Relaxed structures: Mg

Films of Mg with (0001) faces were cut to different thicknesses. Each has the bulk's composition, and bare surfaces. The in-plane lattice was held at the bulk's, and all atoms relaxed.

The (0001) surface of Mg (P63/mmc), 5.2 Å film, relaxed in PBEsol (VASP):
2
Lattice="3.1754 0 0 -1.5877 2.7499 0 0 0 15.5763" pbc="T T F"
Mg 0 1.833 6.472
Mg 1.588 0.917 9.104

The (0001) surface of Mg (P63/mmc), 10.3 Å film, relaxed in PBEsol (VASP):
4
Lattice="3.1754 0 0 -1.5877 2.7499 0 0 0 20.729" pbc="T T F"
Mg 0 1.833 6.448
Mg 1.588 0.917 9.072
Mg 0 1.833 11.657
Mg 1.588 0.917 14.281

The (0001) surface of Mg (P63/mmc), 15.5 Å film, relaxed in PBEsol (VASP):
6
Lattice="3.1754 0 0 -1.5877 2.7499 0 0 0 25.8817" pbc="T T F"
Mg 0 1.833 6.465
Mg 1.588 0.917 9.072
Mg 0 1.833 11.648
Mg 1.588 0.917 14.233
Mg 0 1.833 16.81
Mg 1.588 0.917 19.417

The (0001) surface of Mg (P63/mmc), 20.6 Å film, relaxed in PBEsol (VASP):
8
Lattice="3.1754 0 0 -1.5877 2.7499 0 0 0 31.0344" pbc="T T F"
Mg 0 1.833 6.487
Mg 1.588 0.917 9.079
Mg 0 1.833 11.657
Mg 1.588 0.917 14.231
Mg 0 1.833 16.803
Mg 1.588 0.917 19.378
Mg 0 1.833 21.955
Mg 1.588 0.917 24.548
